Relaxed structures: PbGa2O4

In PbGa2O4, every Ga atom was replaced by Al, Fe or In. Each began in the structure of PbGa2O4, and the atoms and the lattice relaxed within its symmetry.

PbGa2O4 (Ama2), relaxed in PBE (VASP):
{"group": "Ama2", "cell": {"a": 8.725, "b": 9.53, "c": 5.342}, "sites": [["Ga", "8c", 0.0523, 0.3274, 0.9624], ["O", "4a", 0, 0, 0.3232], ["O", "4b", 0.25, 0.3081, 0.8236], ["O", "8c", 0.0595, 0.3165, 0.3091], ["Pb", "4b", 0.25, 0.4692, 0.501]]}

PbAl2O4 (Ama2), relaxed in PBE (VASP):
{"group": "Ama2", "cell": {"a": 8.585, "b": 9.319, "c": 5.167}, "sites": [["Al", "8c", 0.0544, 0.3282, 0.9571], ["O", "4a", 0, 0, 0.3468], ["O", "4b", 0.25, 0.3133, 0.8429], ["O", "8c", 0.0537, 0.3088, 0.2986], ["Pb", "4b", 0.25, 0.4679, 0.4897]]}

PbFe2O4 (Ama2), spin-polarized, not the ground state, relaxed in PBE (VASP):
{"group": "Ama2", "cell": {"a": 8.779, "b": 9.608, "c": 5.445}, "sites": [["Fe", "8c", 0.0514, 0.3253, 0.9626], ["O", "4a", 0, 0, 0.3237], ["O", "4b", 0.25, 0.3052, 0.8198], ["O", "8c", 0.0645, 0.3192, 0.3095], ["Pb", "4b", 0.25, 0.4661, 0.503]]}

PbAl2O4 (Cc), held on the lattice of PbGa2O4, relaxed in PBE (VASP):
{"group": "Cc", "cell": {"a": 5.342, "b": 9.53, "c": 8.725, "beta": 90.0}, "sites": [["Al", "4a", 0.4574, 0.1706, 0.561], ["Al", "4a", 0.4574, 0.1707, 0.9515], ["O", "4a", 0.2895, 0.3008, 0.4532], ["O", "4a", 0.2895, 0.3009, 0.0593], ["O", "4a", 0.3473, 0.1851, 0.7563], ["O", "4a", 0.3658, 0, 0.0063], ["Pb", "4a", 0.4839, 0.4494, 0.2563]]}
